Relaxed structures: Cu3AsTe4

In Cu3AsTe4, one As atom in 4 was replaced by Al, Sb or Pb. All runs used one cell of 32 atoms, in which the atoms and the lattice relaxed.

Cu3AsTe4 (Pmn21), relaxed in HSE06:
{"group": "Pmn2_1", "cell": {"a": 8.447, "b": 7.277, "c": 6.95}, "sites": [["As", "2a", 0, 0.8323, 0.5012], ["Cu", "2a", 0, 0.157, 0.0054], ["Cu", "4b", 0.2472, 0.3265, 0.4971], ["Te", "2a", 0, 0.1675, 0.6318], ["Te", "2a", 0, 0.8216, 0.1235], ["Te", "4b", 0.2478, 0.34, 0.1265]]}

Al substituting for As in Cu3AsTe4 (Pmn21), 1 in 4, relaxed in r2SCAN:
32
Lattice="0 7.2268 6.9545 0 -7.2263 6.954 8.3733 0.0003 6.9543" pbc="T T T"
Te 0 -1.241 2.545
Al 0 1.208 3.471
Te 2.012 -2.455 6.022
Te 4.175 1.298 6.022
Te 0 1.244 6.099
Te 0 -6.008 6.175
Cu 0 6.008 6.943
Cu 2.104 -4.832 6.953
Cu 0 -1.168 6.967
As 4.19 -1.196 6.962
Cu 2.086 2.372 6.996
Te 2.127 -4.771 9.509
Te 0 -1.296 9.521
Te 2.179 2.456 9.533
Te 6.246 2.456 9.509
Te 4.201 -1.218 9.65
Te 4.173 6.009 9.65
Cu 4.165 -6.04 10.434
Cu 2.103 -2.384 10.435
Cu 6.294 -2.386 10.432
As 0 1.205 10.433
Cu 4.208 1.186 10.434
Cu 2.079 4.841 10.432
Cu 6.27 4.843 10.435
Te 2.027 -2.495 12.978
Te 6.361 -2.455 12.976
Te 4.198 1.298 12.976
Te 6.346 4.731 12.978
Cu 6.269 -4.832 13.907
As 4.183 -1.196 13.917
Cu 6.287 2.373 13.95
Te 6.194 2.456 16.487

Al substituting for As in Cu3AsTe4 (Pmn21), 1 in 4, relaxed in PBEsol:
32
Lattice="0 7.1598 6.9083 0 -7.1505 6.8986 8.3077 0.0046 6.9034" pbc="T T T"
Te 0 -1.249 2.515
Al 0 1.197 3.443
Te 1.968 -2.437 5.965
Te 4.142 1.311 5.975
Te 0 1.229 6.07
Te 0 -5.952 6.159
Cu 2.088 -4.781 6.9
Cu 0 -1.153 6.922
As 4.157 -1.188 6.906
Cu 2.068 2.349 6.95
Cu 0 5.948 6.898
Te 2.126 -4.706 9.428
Te 0 -1.298 9.441
Te 6.182 2.449 9.432
Te 2.177 2.448 9.456
Te 4.167 -1.191 9.599
Te 4.141 5.964 9.604
Cu 4.132 -5.963 10.36
Cu 6.244 -2.355 10.355
Cu 2.086 -2.35 10.358
As 0 1.2 10.364
Cu 4.175 1.192 10.365
Cu 2.063 4.8 10.359
Cu 6.222 4.805 10.363
Te 1.983 -2.475 12.87
Te 6.34 -2.432 12.869
Te 4.166 1.316 12.879
Te 6.325 4.68 12.875
Cu 6.22 -4.776 13.803
As 4.151 -1.184 13.81
Cu 6.239 2.354 13.853
Te 6.13 2.452 16.359

Al substituting for As in Cu3AsTe4 (Pmn21), 1 in 4, relaxed in HSE06:
32
Lattice="0 7.2578 6.9753 0 -7.2531 6.9706 8.3875 0.0023 6.9729" pbc="T T T"
Te 0 -1.208 2.547
Al 0 1.224 3.481
Te 4.173 1.241 6.043
Te 0 -6.003 6.133
Te 2.063 -2.434 6.06
Te 0 1.294 6.092
Cu 2.128 -4.85 6.972
As 4.2 -1.205 6.974
Cu 0 -1.118 6.99
Cu 2.095 2.368 7.046
Cu 0 6.049 6.951
Te 2.118 -4.79 9.534
Te 6.27 2.465 9.537
Te 0 -1.258 9.57
Te 4.218 -1.239 9.609
Te 2.147 2.45 9.602
Te 4.17 6.016 9.611
Cu 4.159 -6.089 10.446
Cu 4.228 1.167 10.448
Cu 2.116 -2.392 10.459
Cu 6.322 -2.38 10.459
As 0 1.21 10.469
Cu 2.066 4.876 10.462
Cu 6.271 4.864 10.461
Te 2.085 -2.498 13.03
Te 6.325 -2.431 13.033
Te 4.215 1.243 13.016
Te 6.303 4.757 13.032
Cu 6.259 -4.848 13.945
As 4.187 -1.203 13.947
Cu 6.292 2.37 14.019
Te 6.241 2.453 16.575

Sb substituting for As in Cu3AsTe4 (Pmn21), 1 in 4, relaxed in r2SCAN:
32
Lattice="0 7.2714 6.9861 0 -7.2617 6.976 8.4522 0.0049 6.9811" pbc="T T T"
Te 0 -1.404 2.511
Sb 0 1.22 3.494
Te 2.013 -2.471 6.047
Te 4.215 1.286 6.049
Te 0 -6.03 6.206
Te 0 1.247 6.32
Cu 2.13 -4.864 6.945
Cu 0 6.063 6.942
Cu 0 -1.207 7.01
As 4.225 -1.219 6.974
Cu 2.141 2.412 7.017
Te 2.291 -4.709 9.497
Te 6.161 2.557 9.502
Te 0 -1.29 9.567
Te 2.207 2.475 9.567
Te 4.248 -1.216 9.679
Te 4.204 6.05 9.684
Cu 4.231 -6.074 10.475
Cu 6.333 -2.408 10.482
Cu 2.13 -2.347 10.478
As 0 1.222 10.482
Cu 4.221 1.193 10.48
Cu 2.12 4.858 10.487
Cu 6.322 4.92 10.483
Te 2.033 -2.483 13.023
Te 6.439 -2.467 13.028
Te 4.237 1.291 13.03
Te 6.419 4.783 13.028
Cu 6.323 -4.859 13.926
As 4.227 -1.214 13.955
Cu 6.312 2.417 13.998
Te 6.246 2.48 16.548

Sb substituting for As in Cu3AsTe4 (Pmn21), 1 in 4, relaxed in PBEsol:
32
Lattice="0 7.1947 6.9296 0 -7.1865 6.921 8.3907 0.0041 6.9253" pbc="T T T"
Te 0 -1.417 2.488
Sb 0 1.222 3.458
Te 1.969 -2.457 5.986
Te 4.186 1.293 5.997
Te 0 -5.976 6.192
Te 0 1.226 6.292
Cu 2.114 -4.815 6.892
As 4.193 -1.22 6.918
Cu 0 5.99 6.9
Cu 0 -1.199 6.962
Cu 2.125 2.385 6.955
Te 2.311 -4.647 9.407
Te 6.079 2.543 9.411
Te 0 -1.296 9.485
Te 2.22 2.458 9.473
Te 4.217 -1.198 9.627
Te 4.174 5.992 9.632
Cu 4.198 -6.006 10.404
Cu 6.288 -2.383 10.396
Cu 2.112 -2.324 10.392
As 0 1.222 10.402
Cu 4.192 1.185 10.408
Cu 2.103 4.808 10.401
Cu 6.279 4.867 10.396
Te 1.991 -2.467 12.905
Te 6.421 -2.453 12.911
Te 4.205 1.297 12.923
Te 6.4 4.723 12.91
Cu 6.276 -4.811 13.818
As 4.197 -1.216 13.843
Cu 6.265 2.39 13.88
Te 6.171 2.463 16.399

Sb substituting for As in Cu3AsTe4 (Pmn21), 1 in 4, relaxed in HSE06:
32
Lattice="0 7.3093 6.9785 0 -7.3096 6.979 8.4855 -0.0002 6.9787" pbc="T T T"
Te 0 -1.347 2.519
Sb 0 1.219 3.481
Te 0 -6.013 6.114
Te 2.1 -2.461 6.091
Te 4.227 1.219 6.053
Te 0 1.315 6.244
Cu 2.157 -4.909 6.945
Cu 0 6.143 6.898
Cu 0 -1.158 6.991
As 4.242 -1.223 6.966
Cu 2.166 2.403 7.038
Te 2.236 -4.764 9.531
Te 6.249 2.546 9.53
Te 4.267 -1.29 9.593
Te 0 -1.234 9.592
Te 2.146 2.457 9.616
Te 4.218 6.019 9.593
Cu 4.245 -6.174 10.439
Cu 4.24 1.135 10.439
Cu 2.13 -2.354 10.488
Cu 6.373 -2.415 10.49
As 0 1.219 10.469
Cu 2.113 4.894 10.49
Cu 6.356 4.956 10.488
Te 4.259 1.218 13.032
Te 2.125 -2.491 13.065
Te 6.386 -2.462 13.069
Te 6.361 4.818 13.065
Cu 6.329 -4.91 13.923
As 4.244 -1.223 13.945
Cu 6.32 2.402 14.016
Te 6.34 2.457 16.595

Pb substituting for As in Cu3AsTe4 (Pmn21), 1 in 4, relaxed in r2SCAN:
32
Lattice="0 7.2875 7.0139 0 -7.2623 6.9877 8.4525 0.0126 7.0008" pbc="T T T"
Te 0 -1.478 2.476
Pb 0 1.204 3.521
Te 2.01 -2.446 6.044
Te 4.203 1.303 6.065
Te 0 -6.041 6.222
Te 0 1.267 6.407
Cu 2.132 -4.846 6.935
Cu 0 6.05 6.946
As 4.227 -1.207 6.995
Cu 0 -1.198 7.053
Cu 2.142 2.428 7.075
Te 2.322 -4.667 9.479
Te 6.131 2.607 9.492
Te 0 -1.293 9.616
Te 2.225 2.463 9.624
Te 4.268 -1.187 9.709
Te 4.185 6.088 9.722
Cu 4.196 -6.065 10.51
Cu 6.333 -2.417 10.495
Cu 2.152 -2.331 10.496
As 0 1.234 10.518
Cu 4.257 1.21 10.523
Cu 2.119 4.858 10.508
Cu 6.301 4.943 10.509
Te 2.048 -2.486 13.042
Te 6.443 -2.433 13.045
Te 4.249 1.316 13.066
Te 6.405 4.789 13.055
Cu 6.32 -4.834 13.935
As 4.225 -1.194 13.996
Cu 6.311 2.441 14.076
Te 6.228 2.476 16.625

Pb substituting for As in Cu3AsTe4 (Pmn21), 1 in 4, relaxed in PBEsol:
32
Lattice="0 7.2146 6.9651 0 -7.1864 6.9358 8.3759 0.0141 6.9504" pbc="T T T"
Te 0 -1.486 2.448
Pb 0 1.197 3.495
Te 1.963 -2.433 5.989
Te 4.168 1.313 6.017
Te 0 -5.988 6.209
Te 0 1.249 6.38
Cu 2.111 -4.797 6.888
As 4.186 -1.201 6.941
Cu 0 5.981 6.902
Cu 0 -1.189 7.009
Cu 2.125 2.406 7.023
Te 2.322 -4.606 9.399
Te 6.054 2.595 9.413
Te 0 -1.299 9.536
Te 2.225 2.454 9.541
Te 4.228 -1.166 9.659
Te 4.148 6.035 9.673
Cu 4.156 -5.994 10.442
Cu 6.276 -2.386 10.422
Cu 2.13 -2.305 10.421
As 0 1.228 10.446
Cu 2.1 4.814 10.437
Cu 6.246 4.896 10.435
Cu 4.22 1.206 10.457
Te 2.006 -2.467 12.935
Te 6.413 -2.419 12.94
Te 6.37 4.733 12.949
Te 4.208 1.327 12.967
Cu 6.264 -4.783 13.838
As 4.19 -1.187 13.892
Cu 6.251 2.42 13.973
Te 6.151 2.468 16.491

Pb substituting for As in Cu3AsTe4 (Pmn21), 1 in 4, relaxed in HSE06:
32
Lattice="0 7.3215 7.006 0 -7.31 6.9942 8.4667 0.0058 7.0001" pbc="T T T"
Te 0 -1.428 2.487
Pb 0 1.205 3.507
Te 0 -6.035 6.144
Te 2.088 -2.434 6.086
Te 4.202 1.237 6.064
Te 0 1.322 6.342
Cu 2.159 -4.886 6.941
Cu 0 6.114 6.916
Cu 0 -1.152 7.048
As 4.236 -1.209 6.99
Cu 2.158 2.42 7.099
Te 2.284 -4.725 9.509
Te 6.182 2.59 9.515
Te 0 -1.254 9.645
Te 4.275 -1.245 9.628
Te 4.191 6.07 9.634
Te 2.171 2.447 9.673
Cu 4.203 -6.157 10.481
Cu 2.155 -2.355 10.502
Cu 6.356 -2.426 10.504
As 0 1.224 10.512
Cu 4.264 1.159 10.487
Cu 2.111 4.89 10.51
Cu 6.312 4.961 10.507
Te 2.129 -2.502 13.078
Te 6.379 -2.429 13.086
Te 4.265 1.242 13.064
Te 6.337 4.813 13.084
Cu 6.308 -4.88 13.941
As 4.23 -1.203 13.99
Cu 6.309 2.426 14.099
Te 6.296 2.453 16.673
